Relaxed structures: CaCu6Si2

In CaCu6Si2, one Si atom in 8 was replaced by Sb or Pb. All runs used one cell of 36 atoms, in which the atoms and the lattice relaxed.

CaCu6Si2 (P4/mmm), relaxed in r2SCAN:
{"group": "P4/mmm", "cell": {"a": 4.063, "c": 7.664}, "sites": [["Ca", "1a", 0, 0, 0], ["Cu", "1b", 0, 0, 0.5], ["Cu", "1d", 0.5, 0.5, 0.5], ["Cu", "4i", 0, 0.5, 0.3133], ["Si", "2h", 0.5, 0.5, 0.1567]]}

CaCu6Si2 (P4/mmm), relaxed in PBEsol:
{"group": "P4/mmm", "cell": {"a": 4.033, "c": 7.656}, "sites": [["Ca", "1a", 0, 0, 0], ["Cu", "1b", 0, 0, 0.5], ["Cu", "1d", 0.5, 0.5, 0.5], ["Cu", "4i", 0, 0.5, 0.3123], ["Si", "2h", 0.5, 0.5, 0.156]]}

CaCu6Si2 (P4/mmm), relaxed in HSE06:
{"group": "P4/mmm", "cell": {"a": 4.12, "c": 7.692}, "sites": [["Ca", "1a", 0, 0, 0], ["Cu", "1b", 0, 0, 0.5], ["Cu", "1d", 0.5, 0.5, 0.5], ["Cu", "4i", 0, 0.5, 0.3104], ["Si", "2h", 0.5, 0.5, 0.1548]]}

CaCu6Si2 (P4/mmm), relaxed in HISS:
{"group": "P4/mmm", "cell": {"a": 4.122, "c": 7.647}, "sites": [["Ca", "1a", 0, 0, 0], ["Cu", "1b", 0, 0, 0.5], ["Cu", "1d", 0.5, 0.5, 0.5], ["Cu", "4i", 0, 0.5, 0.3099], ["Si", "2h", 0.5, 0.5, 0.1549]]}

Sb substituting for Si in CaCu6Si2 (P4/mmm), 1 in 8, relaxed in r2SCAN:
{"group": "I4mm", "cell": {"a": 8.18, "c": 15.512}, "sites": [["Ca", "8c", 0.2463, 0.2463, 0.7482], ["Cu", "2a", 0, 0, 0.5028], ["Cu", "2a", 0, 0, 0.9976], ["Cu", "4b", 0, 0.5, 0.0028], ["Cu", "8c", 0.249, 0.249, 0.0008], ["Cu", "8d", 0, 0.2502, 0.5936], ["Cu", "8d", 0, 0.2518, 0.9065], ["Cu", "8d", 0, 0.2536, 0.0917], ["Cu", "8d", 0, 0.2624, 0.4123], ["Sb", "2a", 0, 0, 0.3249], ["Si", "2a", 0, 0, 0.1577], ["Si", "2a", 0, 0, 0.6715], ["Si", "2a", 0, 0, 0.8293], ["Si", "4b", 0, 0.5, 0.172], ["Si", "4b", 0, 0.5, 0.3271]]}

Sb substituting for Si in CaCu6Si2 (P4/mmm), 1 in 8, relaxed in PBEsol:
{"group": "I4mm", "cell": {"a": 8.124, "c": 15.47}, "sites": [["Ca", "8c", 0.2462, 0.2462, 0.7483], ["Cu", "2a", 0, 0, 0.5024], ["Cu", "2a", 0, 0, 0.9978], ["Cu", "4b", 0, 0.5, 0.0027], ["Cu", "8c", 0.249, 0.249, 0.0008], ["Cu", "8d", 0, 0.2501, 0.594], ["Cu", "8d", 0, 0.2517, 0.9061], ["Cu", "8d", 0, 0.2538, 0.0923], ["Cu", "8d", 0, 0.2617, 0.4118], ["Sb", "2a", 0, 0, 0.3242], ["Si", "2a", 0, 0, 0.1581], ["Si", "2a", 0, 0, 0.6718], ["Si", "2a", 0, 0, 0.829], ["Si", "4b", 0, 0.5, 0.1723], ["Si", "4b", 0, 0.5, 0.3269]]}

Sb substituting for Si in CaCu6Si2 (P4/mmm), 1 in 8, relaxed in HSE06:
{"group": "I4mm", "cell": {"a": 8.293, "c": 15.559}, "sites": [["Ca", "8c", 0.2465, 0.2465, 0.7484], ["Cu", "2a", 0, 0, 0.5031], ["Cu", "2a", 0, 0, 0.9975], ["Cu", "4b", 0, 0.5, 0.0026], ["Cu", "8c", 0.2489, 0.2489, 0.0009], ["Cu", "8d", 0, 0.2503, 0.5949], ["Cu", "8d", 0, 0.2517, 0.905], ["Cu", "8d", 0, 0.2538, 0.0933], ["Cu", "8d", 0, 0.2621, 0.4107], ["Sb", "2a", 0, 0, 0.3244], ["Si", "2a", 0, 0, 0.158], ["Si", "2a", 0, 0, 0.6727], ["Si", "2a", 0, 0, 0.8278], ["Si", "4b", 0, 0.5, 0.1731], ["Si", "4b", 0, 0.5, 0.3261]]}

Pb substituting for Si in CaCu6Si2 (P4/mmm), 1 in 8, relaxed in r2SCAN:
{"group": "I4mm", "cell": {"a": 8.201, "c": 15.536}, "sites": [["Ca", "8c", 0.2449, 0.2449, 0.7474], ["Cu", "2a", 0, 0, 0.5021], ["Cu", "2a", 0, 0, 0.997], ["Cu", "4b", 0, 0.5, 0.0049], ["Cu", "8c", 0.2491, 0.2491, 0.0009], ["Cu", "8d", 0, 0.249, 0.5935], ["Cu", "8d", 0, 0.2528, 0.9064], ["Cu", "8d", 0, 0.2534, 0.0912], ["Cu", "8d", 0, 0.2666, 0.4141], ["Pb", "2a", 0, 0, 0.3245], ["Si", "2a", 0, 0, 0.1558], ["Si", "2a", 0, 0, 0.6716], ["Si", "2a", 0, 0, 0.8305], ["Si", "4b", 0, 0.5, 0.1712], ["Si", "4b", 0, 0.5, 0.3262]]}

Pb substituting for Si in CaCu6Si2 (P4/mmm), 1 in 8, relaxed in PBEsol:
{"group": "I4mm", "cell": {"a": 8.143, "c": 15.502}, "sites": [["Ca", "8c", 0.2446, 0.2446, 0.7474], ["Cu", "2a", 0, 0, 0.5017], ["Cu", "2a", 0, 0, 0.9973], ["Cu", "4b", 0, 0.5, 0.0046], ["Cu", "8c", 0.2489, 0.2489, 0.0009], ["Cu", "8d", 0, 0.2489, 0.5939], ["Cu", "8d", 0, 0.2527, 0.906], ["Cu", "8d", 0, 0.2537, 0.0918], ["Cu", "8d", 0, 0.2656, 0.4137], ["Pb", "2a", 0, 0, 0.3235], ["Si", "2a", 0, 0, 0.1561], ["Si", "2a", 0, 0, 0.672], ["Si", "2a", 0, 0, 0.8301], ["Si", "4b", 0, 0.5, 0.1715], ["Si", "4b", 0, 0.5, 0.3261]]}

Pb substituting for Si in CaCu6Si2 (P4/mmm), 1 in 8, relaxed in HSE06:
{"group": "I4mm", "cell": {"a": 8.314, "c": 15.594}, "sites": [["Ca", "8c", 0.2447, 0.2447, 0.7474], ["Cu", "2a", 0, 0, 0.5017], ["Cu", "2a", 0, 0, 0.9967], ["Cu", "4b", 0, 0.5, 0.0057], ["Cu", "8c", 0.2489, 0.2489, 0.001], ["Cu", "8d", 0, 0.2483, 0.5949], ["Cu", "8d", 0, 0.2529, 0.0928], ["Cu", "8d", 0, 0.2533, 0.9047], ["Cu", "8d", 0, 0.2677, 0.4127], ["Pb", "2a", 0, 0, 0.3248], ["Si", "2a", 0, 0, 0.157], ["Si", "2a", 0, 0, 0.673], ["Si", "2a", 0, 0, 0.8299], ["Si", "4b", 0, 0.5, 0.1716], ["Si", "4b", 0, 0.5, 0.3243]]}

Pb substituting for Si in CaCu6Si2 (P4/mmm), 1 in 8, relaxed in HISS:
{"group": "I4mm", "cell": {"a": 8.314, "c": 15.521}, "sites": [["Ca", "8c", 0.2447, 0.2447, 0.7474], ["Cu", "2a", 0, 0, 0.5019], ["Cu", "2a", 0, 0, 0.9966], ["Cu", "4b", 0, 0.5, 0.0058], ["Cu", "8c", 0.2489, 0.2489, 0.001], ["Cu", "8d", 0, 0.2484, 0.5952], ["Cu", "8d", 0, 0.2528, 0.093], ["Cu", "8d", 0, 0.2535, 0.9044], ["Cu", "8d", 0, 0.2677, 0.4124], ["Pb", "2a", 0, 0, 0.3249], ["Si", "2a", 0, 0, 0.1572], ["Si", "2a", 0, 0, 0.673], ["Si", "2a", 0, 0, 0.8301], ["Si", "4b", 0, 0.5, 0.1716], ["Si", "4b", 0, 0.5, 0.3241]]}
